Relaxed structures: HfZrO4

Hydrostatic pressure was applied to HfZrO4. The atoms and the lattice relaxed at each pressure.

HfZrO4 (Pmmn), at 1.5 GPa, relaxed in PBEsol (VASP):
{"group": "Pmmn", "origin": 2, "cell": {"a": 3.562, "b": 3.562, "c": 10.27}, "sites": [["Hf", "2a", 0.25, 0.25, 0.1242], ["O", "2b", 0.25, 0.75, 0.023], ["O", "2b", 0.25, 0.75, 0.271], ["O", "2b", 0.25, 0.75, 0.5228], ["O", "2b", 0.25, 0.75, 0.7748], ["Zr", "2a", 0.25, 0.25, 0.6258]]}

HfZrO4 (Pmmn), at 3 GPa, relaxed in PBEsol (VASP):
{"group": "Pmmn", "origin": 2, "cell": {"a": 3.555, "b": 3.555, "c": 10.235}, "sites": [["Hf", "2a", 0.25, 0.25, 0.1242], ["O", "2b", 0.25, 0.75, 0.0222], ["O", "2b", 0.25, 0.75, 0.2702], ["O", "2b", 0.25, 0.75, 0.522], ["O", "2b", 0.25, 0.75, 0.774], ["Zr", "2a", 0.25, 0.25, 0.6258]]}

HfZrO4 (Pmmn), at 4.5 GPa, relaxed in PBEsol (VASP):
{"group": "Pmmn", "origin": 2, "cell": {"a": 3.549, "b": 3.549, "c": 10.201}, "sites": [["Hf", "2a", 0.25, 0.25, 0.1242], ["O", "2b", 0.25, 0.75, 0.0214], ["O", "2b", 0.25, 0.75, 0.2694], ["O", "2b", 0.25, 0.75, 0.5211], ["O", "2b", 0.25, 0.75, 0.7731], ["Zr", "2a", 0.25, 0.25, 0.6258]]}
